Relaxed structures: ZrHgS2

In ZrHgS2, every Zr atom was replaced by Ti or Hf. Each began in the structure of ZrHgS2, and the atoms and the lattice relaxed within its symmetry.

ZrHgS2 (R-3m), relaxed in r2SCAN+rVV10 (VASP):
{"group": "R-3m", "cell": {"a": 3.637, "c": 25.924}, "sites": [["Hg", "3a", 0, 0, 0], ["S", "6c", 0, 0, 0.2233], ["Zr", "3b", 0, 0, 0.5]]}

ZrHgS2 (R-3m), relaxed in vdW-DF-cx (SIESTA):
{"group": "R-3m", "cell": {"a": 3.571, "c": 24.343}, "sites": [["Hg", "3a", 0, 0, 0], ["S", "6c", 0, 0, 0.229], ["Zr", "3b", 0, 0, 0.5]]}

TiHgS2 (R-3m), relaxed in PBEsol (Quantum ESPRESSO):
{"group": "R-3m", "cell": {"a": 3.324, "c": 25.228}, "sites": [["Hg", "3a", 0, 0, 0], ["S", "6c", 0, 0, 0.2239], ["Ti", "3b", 0, 0, 0.5]]}

TiHgS2 (R-3m), relaxed in vdW-DF-cx (SIESTA) (doubtful: it relaxed to a cell whose proportions differ from the given one's by over 8%):
{"group": "R-3m", "cell": {"a": 3.36, "c": 24.067}, "sites": [["Hg", "3a", 0, 0, 0], ["S", "6c", 0, 0, 0.227], ["Ti", "3b", 0, 0, 0.5]]}

HfHgS2 (R-3m), relaxed in r2SCAN (VASP):
{"group": "R-3m", "cell": {"a": 3.615, "c": 27.233}, "sites": [["Hf", "3b", 0, 0, 0.5], ["Hg", "3a", 0, 0, 0], ["S", "6c", 0, 0, 0.2197]]}

HfHgS2 (R-3m), relaxed in PBEsol (Quantum ESPRESSO):
{"group": "R-3m", "cell": {"a": 3.55, "c": 25.896}, "sites": [["Hf", "3b", 0, 0, 0.5], ["Hg", "3a", 0, 0, 0], ["S", "6c", 0, 0, 0.2236]]}

HfHgS2 (R-3m), relaxed in r2SCAN+rVV10 (VASP):
{"group": "R-3m", "cell": {"a": 3.592, "c": 26.254}, "sites": [["Hf", "3b", 0, 0, 0.5], ["Hg", "3a", 0, 0, 0], ["S", "6c", 0, 0, 0.2221]]}

HfHgS2 (R-3m), relaxed in vdW-DF-cx (SIESTA):
{"group": "R-3m", "cell": {"a": 3.545, "c": 24.906}, "sites": [["Hf", "3b", 0, 0, 0.5], ["Hg", "3a", 0, 0, 0], ["S", "6c", 0, 0, 0.2268]]}

TiHgS2 (R-3m), held on the lattice of ZrHgS2, relaxed in r2SCAN (VASP):
{"group": "R-3m", "cell": {"a": 3.663, "c": 26.874}, "sites": [["Hg", "3a", 0, 0, 0], ["S", "6c", 0, 0, 0.2155], ["Ti", "3b", 0, 0, 0.5]]}

TiHgS2 (R-3m), held on the lattice of ZrHgS2, relaxed in PBEsol (Quantum ESPRESSO):
{"group": "R-3m", "cell": {"a": 3.58, "c": 25.367}, "sites": [["Hg", "3a", 0, 0, 0], ["S", "6c", 0, 0, 0.2194], ["Ti", "3b", 0, 0, 0.5]]}

TiHgS2 (R-3m), held on the lattice of ZrHgS2, relaxed in vdW-DF-cx (SIESTA):
{"group": "R-3m", "cell": {"a": 3.572, "c": 24.333}, "sites": [["Hg", "3a", 0, 0, 0], ["S", "6c", 0, 0, 0.2233], ["Ti", "3b", 0, 0, 0.5]]}
